Relaxed structures: Pd3S

In Pd3S, one Pd atom in 24 (9-fold site) was replaced by Ag, Sb or Bi. All runs used one cell of 32 atoms, in which the atoms and the lattice relaxed.

Ag substituting for Pd (9-fold site) in Pd3S (Cmcm), 1 in 24, relaxed in r2SCAN:
32
Lattice="-0.0248 5.3753 6.3486 0.0248 -5.3753 6.3486 7.4001 5.3413 0" pbc="T T T"
Pd 1.431 1.818 1.587
Pd 5.16 4.513 1.587
Pd 3.685 2.728 3.2
Pd 7.38 5.334 3.181
Pd 1.455 -1.876 4.713
S 3.717 -1.021 4.701
Pd 2.255 0.808 4.721
Pd 5.162 0.811 4.704
S 7.412 1.625 4.746
Pd 1.43 3.499 4.81
Pd 5.955 3.489 4.784
S 3.692 4.354 4.822
Pd 5.137 6.186 4.819
S 7.387 7 4.777
Pd 3.71 -2.647 6.323
Pd 7.405 -0.041 6.342
Pd 0.013 -0.016 6.363
Pd 3.695 2.633 6.358
S 0.133 -1.69 7.936
Pd 2.3 -0.829 7.936
S 3.746 0.981 7.936
Pd 1.438 1.858 7.936
Pd 5.987 1.861 7.936
S -0.015 3.698 7.936
Ag 5.105 4.489 7.936
Pd 2.231 4.551 7.936
S 3.62 6.49 7.936
Pd 5.906 7.192 7.936
Pd 0.013 -0.016 9.509
Pd 3.695 2.633 9.513
Pd 5.955 3.489 11.088
Pd 2.255 0.808 11.15

Ag substituting for Pd (9-fold site) in Pd3S (Cmcm), 1 in 24, relaxed in PBEsol:
32
Lattice="-0.0234 5.3609 6.1367 0.0234 -5.3609 6.1367 7.3668 5.3288 0" pbc="T T T"
Pd 1.436 1.81 1.534
Pd 5.137 4.499 1.534
Pd 3.669 2.712 3.091
Pd 7.35 5.324 3.074
Pd 1.454 -1.861 4.56
S 3.698 -0.99 4.552
Pd 2.239 0.815 4.574
Pd 5.143 0.815 4.556
S 7.378 1.652 4.586
Pd 1.43 3.5 4.645
Pd 5.924 3.485 4.613
Pd 5.12 6.176 4.649
S 7.355 7.013 4.619
S 3.675 4.371 4.653
Pd 3.693 -2.649 6.114
Pd 0.009 -0.017 6.15
Pd 7.373 -0.037 6.131
Pd 3.682 2.635 6.145
S 0.126 -1.715 7.671
Pd 2.28 -0.832 7.671
S 3.727 0.958 7.671
Pd 1.435 1.846 7.671
Pd 5.957 1.845 7.671
Pd 2.216 4.525 7.671
Ag 5.1 4.479 7.671
S 3.602 6.427 7.671
Pd 5.873 7.171 7.671
S 7.348 8.989 7.671
Pd 0.009 -0.017 9.192
Pd 3.682 2.635 9.197
Pd 5.924 3.485 10.729
Pd 2.239 0.815 10.767

Ag substituting for Pd (9-fold site) in Pd3S (Cmcm), 1 in 24, relaxed in HSE06:
32
Lattice="-0.0294 5.3585 6.3129 0.0294 -5.3585 6.3129 7.4086 5.3184 0" pbc="T T T"
Pd 1.444 1.853 1.578
Pd 5.172 4.531 1.578
Pd 3.684 2.723 3.184
Pd 7.393 5.31 3.163
Pd 1.46 -1.917 4.683
S 3.719 -1.035 4.667
Pd 2.255 0.762 4.694
Pd 5.172 0.763 4.68
S 7.418 1.598 4.72
S 7.389 6.957 4.749
Pd 1.431 3.441 4.786
Pd 5.958 3.433 4.755
S 3.69 4.323 4.802
Pd 5.143 6.121 4.789
Pd 3.714 -2.636 6.286
Pd 0.013 -0.016 6.325
Pd 3.699 2.618 6.328
S 0.148 -1.667 7.891
Pd 2.298 -0.781 7.891
S 3.769 0.985 7.891
Pd 1.431 1.892 7.891
Pd 6.001 1.891 7.891
S -0.013 3.7 7.891
Ag 5.112 4.506 7.891
Pd 2.228 4.575 7.891
S 3.618 6.492 7.891
Pd 5.9 7.21 7.891
Pd 0.013 -0.016 9.457
Pd 3.699 2.618 9.455
Pd 5.958 3.433 11.027
Pd 2.255 0.762 11.088
Pd 7.393 5.31 12.619

Sb substituting for Pd (9-fold site) in Pd3S (Cmcm), 1 in 24, relaxed in r2SCAN:
32
Lattice="-0.0657 5.3687 6.3788 0.0657 -5.3687 6.3788 7.4493 5.2791 0" pbc="T T T"
Pd 1.407 1.754 1.595
Pd 5.21 4.457 1.595
Pd 3.702 2.691 3.217
Pd 7.437 5.26 3.191
Pd 1.473 -1.889 4.717
S 3.722 -1.014 4.775
Pd 2.253 0.814 4.807
Pd 5.2 0.781 4.786
S 7.461 1.564 4.77
Pd 5.998 3.449 4.765
S 3.656 4.354 4.793
Pd 5.134 6.15 4.782
S 7.395 6.932 4.798
Pd 1.407 3.48 4.851
Pd 3.768 -2.678 6.351
Pd 3.761 2.671 6.379
Pd 7.446 5.251 6.387
Pd 7.372 10.629 6.377
S 0.326 -1.7 7.974
Pd 2.418 -0.847 7.974
S 3.814 0.97 7.974
Pd 1.46 1.819 7.974
Pd 6.071 1.819 7.974
Sb 5.179 4.379 7.974
Pd 2.215 4.518 7.974
S 3.514 6.5 7.974
Pd 5.902 7.057 7.974
S 7.382 8.944 7.974
Pd 3.761 2.671 9.568
Pd 7.446 5.251 9.56
Pd 2.253 0.814 11.14
Pd 5.998 3.449 11.182

Sb substituting for Pd (9-fold site) in Pd3S (Cmcm), 1 in 24, relaxed in PBEsol:
32
Lattice="-0.0581 5.3733 6.081 0.0581 -5.3733 6.081 7.4665 5.2944 0" pbc="T T T"
Pd 1.436 1.754 1.52
Pd 5.221 4.468 1.52
Pd 7.445 5.282 3.046
Pd 3.714 2.683 3.067
Pd 1.485 -1.881 4.496
S 7.473 1.624 4.549
Pd 6.002 3.455 4.547
S 3.72 -0.977 4.556
Pd 2.245 0.823 4.587
Pd 5.222 0.783 4.555
Pd 1.427 3.492 4.625
S 3.662 4.397 4.565
Pd 5.164 6.157 4.566
S 7.415 6.997 4.572
Pd 3.772 -2.69 6.055
Pd 3.764 2.67 6.091
Pd 7.463 5.276 6.088
S 0.337 -1.735 7.601
Pd 2.403 -0.834 7.601
S 3.835 0.939 7.601
Pd 1.469 1.822 7.601
Pd 6.073 1.824 7.601
Sb 5.239 4.403 7.601
Pd 2.181 4.509 7.601
S 3.521 6.438 7.601
Pd 5.911 7.107 7.601
S 7.403 8.931 7.601
Pd 3.764 2.67 9.112
Pd 7.463 5.276 9.114
Pd 2.245 0.823 10.615
Pd 6.002 3.455 10.655
Pd 7.445 5.282 12.156

Sb substituting for Pd (9-fold site) in Pd3S (Cmcm), 1 in 24, relaxed in HSE06:
32
Lattice="-0.0706 5.3425 6.2888 0.0706 -5.3425 6.2888 7.5023 5.2472 0" pbc="T T T"
Pd 1.433 1.786 1.572
Pd 5.256 4.47 1.572
Pd 7.497 5.228 3.142
Pd 3.722 2.681 3.173
Pd 1.492 -1.933 4.639
S 3.733 -1.018 4.686
Pd 5.244 0.712 4.697
Pd 2.267 0.767 4.742
S 7.5 1.551 4.707
Pd 6.039 3.383 4.704
S 3.662 4.324 4.747
Pd 5.173 6.055 4.736
S 7.429 6.893 4.726
Pd 1.421 3.41 4.794
Pd 3.793 -2.661 6.26
Pd 0.001 -0.025 6.29
Pd 3.798 2.646 6.303
Pd 7.427 10.571 6.291
S 0.339 -1.667 7.861
Pd 2.418 -0.8 7.861
S 3.873 0.956 7.861
Pd 1.456 1.856 7.861
Pd 6.118 1.876 7.861
Sb 5.23 4.416 7.861
Pd 2.232 4.526 7.861
S 3.516 6.477 7.861
Pd 5.939 7.046 7.861
S 7.427 8.903 7.861
Pd 0.001 -0.025 9.432
Pd 3.798 2.646 9.419
Pd 2.267 0.767 10.98
Pd 6.039 3.383 11.018

Bi substituting for Pd (9-fold site) in Pd3S (Cmcm), 1 in 24, relaxed in r2SCAN:
32
Lattice="-0.0575 5.3965 6.3408 0.0575 -5.3965 6.3408 7.4991 5.3181 0" pbc="T T T"
S 3.592 1.196 1.585
Pd 1.408 1.777 1.585
Pd 5.248 4.483 1.585
Pd 3.725 2.751 3.207
Pd 7.469 5.289 3.183
Pd 1.473 -1.913 4.684
S 3.753 -1.014 4.694
Pd 2.265 0.796 4.683
Pd 5.245 0.791 4.698
S 7.503 1.594 4.752
Pd 1.416 3.484 4.827
Pd 6.031 3.475 4.805
S 3.695 4.382 4.817
Pd 5.188 6.187 4.813
S 7.446 6.99 4.759
Pd 3.782 -2.646 6.304
Pd 0.055 -0.001 6.342
Pd 3.728 2.603 6.317
S 0.339 -1.689 7.926
Pd 2.433 -0.827 7.926
S 3.866 0.956 7.926
Pd 6.124 1.795 7.926
Pd 1.467 1.854 7.926
Bi 5.188 4.413 7.926
Pd 2.216 4.565 7.926
Pd 5.952 7.157 7.926
S 7.442 9.006 7.926
Pd 0.055 -0.001 9.51
Pd 3.728 2.603 9.535
Pd 6.031 3.475 11.047
Pd 2.265 0.796 11.169
Pd 7.469 5.289 12.669

Bi substituting for Pd (9-fold site) in Pd3S (Cmcm), 1 in 24, relaxed in PBEsol:
32
Lattice="-0.0537 5.3995 6.0654 0.0537 -5.3995 6.0654 7.4983 5.3264 0" pbc="T T T"
Pd 1.424 1.777 1.516
Pd 5.248 4.485 1.516
Pd 7.462 5.301 3.045
Pd 3.725 2.74 3.065
Pd 1.484 -1.905 4.477
S 3.744 -0.983 4.494
Pd 2.256 0.805 4.485
Pd 5.254 0.79 4.491
S 7.501 1.641 4.548
S 7.448 7.041 4.55
Pd 1.43 3.494 4.621
Pd 6.024 3.474 4.584
S 3.691 4.417 4.605
Pd 5.201 6.189 4.607
Pd 3.778 -2.66 6.033
Pd 0.051 0.003 6.063
Pd 3.73 2.604 6.051
S 0.345 -1.72 7.582
Pd 2.415 -0.813 7.582
S 3.883 0.923 7.582
Pd 6.107 1.801 7.582
Pd 1.465 1.855 7.582
Bi 5.224 4.438 7.582
Pd 2.195 4.552 7.582
S 3.52 6.535 7.582
Pd 5.946 7.191 7.582
S 7.45 8.986 7.582
Pd 0.051 0.003 9.1
Pd 3.73 2.604 9.113
Pd 6.024 3.474 10.579
Pd 2.256 0.805 10.678
Pd 7.462 5.301 12.118

Bi substituting for Pd (9-fold site) in Pd3S (Cmcm), 1 in 24, relaxed in HSE06:
32
Lattice="-0.073 5.3739 6.2199 0.073 -5.3739 6.2199 7.5746 5.2752 0" pbc="T T T"
S 3.624 1.196 1.555
Pd 1.455 1.819 1.555
Pd 5.326 4.466 1.555
Pd 7.56 5.251 3.115
Pd 3.743 2.746 3.153
Pd 1.499 -1.972 4.562
S 3.768 -1.027 4.563
Pd 2.29 0.743 4.603
Pd 5.302 0.705 4.591
S 7.556 1.573 4.667
Pd 6.085 3.396 4.715
Pd 5.229 6.079 4.739
S 7.483 6.946 4.663
Pd 1.426 3.402 4.768
S 3.695 4.347 4.767
Pd 3.816 -2.628 6.177
Pd 0.052 0.001 6.205
Pd 3.781 2.56 6.231
Pd 7.487 10.625 6.214
S 0.356 -1.664 7.775
Pd 2.436 -0.744 7.775
S 3.999 0.902 7.775
Pd 6.201 1.838 7.775
Pd 1.425 1.903 7.775
Bi 5.274 4.454 7.775
Pd 2.243 4.577 7.775
Pd 6.002 7.154 7.775
S 7.521 8.958 7.775
Pd 0.052 0.001 9.345
Pd 3.781 2.56 9.318
Pd 6.085 3.396 10.834
Pd 2.29 0.743 10.947
